Relaxed structures: Mn2AsBr

In Mn2AsBr, every As atom was replaced by P or Sb. Each began in the structure of Mn2AsBr, and the atoms and the lattice relaxed within its symmetry.

Mn2PBr (R3m), spin-polarized, unstable to distortion according to a learned potential, relaxed in rev-vdW-DF2 (VASP):
{"group": "R3m", "cell": {"a": 3.474, "c": 22.254}, "sites": [["Br", "3a", 0, 0, 0.3713], ["Mn", "3a", 0, 0, 0.5602], ["Mn", "3a", 0, 0, 0.9659], ["P", "3a", 0, 0, 0.8527]]}

Mn2SbBr (R3m), held on the lattice of Mn2AsBr, spin-polarized, relaxed in rev-vdW-DF2 (VASP):
{"group": "R3m", "cell": {"a": 3.722, "c": 21.282}, "sites": [["Br", "3a", 0, 0, 0.6339], ["Mn", "3a", 0, 0, 0.0337], ["Mn", "3a", 0, 0, 0.4223], ["Sb", "3a", 0, 0, 0.1602]]}
